Computed properties of MoWO4F4 (C2/m)

This crystal was modelled from WO2F2 (Cmcm) by replacing 50% of the W by Mo in an ordered pattern.

Method
VASP relaxed the cell in r2SCAN+rVV10, with PBE PAW potentials (O, F, Mo_sv, W_sv), a 520 eV cutoff, Gaussian smearing of 0.02 eV. That geometry also served for the hybrid HSE06 (VASP). A copy was also relaxed with rev-vdW-DF2 (VASP).

Computing times, on virtual CPUs of a shared Intel Xeon server
Method | k-points | One run
r2SCAN+rVV10 (VASP) | 4×4×4 | 4 min on 16 CPUs
rev-vdW-DF2 (VASP) | 4×4×4 | 3.1 min on 16 CPUs
HSE06 (VASP) | 2×2×2 | 3.9 min on 16 CPUs
One run is the wall time to compute the 20-atom cell from scratch, at fixed geometry with those k-points, plus any analysis of its bands, orbitals and charges, which differs between methods.

Spin-orbit coupling is left out of the properties listed below, though the crystal holds W.

Structure
{"space_group": "C2/m (No. 12)", "abc_angstrom": [17.34, 5.47, 5.524], "angles": [90, 108.57, 90], "sites": [["O", "8j", 0.125, 0.2464, 0.1048], ["O", "8j", 0.1252, 0.2516, 0.6036], ["F", "4i", 0.4858, 0, 0.2309], ["F", "4i", 0.0149, 0, 0.2681], ["F", "4i", 0.264, 0, 0.0079], ["F", "4i", 0.2352, 0, 0.4873], ["W", "4i", 0.3749, 0, 0.1967], ["Mo", "4i", 0.1251, 0, 0.3017]]}

Mo has 2 F at 1.86 and 4 O at 1.73 to 2.16 Å; W has 2 F at 1.87 and 4 O at 1.75 to 2.17 Å.

Properties
Method | Band gap (eV) | Formation energy (eV/atom) | Volume per atom (Å³)
r2SCAN+rVV10 | 3.05 | −2.539 | 12.42
HSE06 | 4.06 | n/a | n/a
rev-vdW-DF2 | 2.60 | −2.449 | 13.02

In r2SCAN+rVV10 the gap is indirect; the valence edge is mainly O p; the conduction edge is mainly Mo d, W d and O p.

Stability
Its r2SCAN+rVV10 energy of mixing from WO2F2 and MoO2F2 in the Cmcm structure is +6 meV/atom.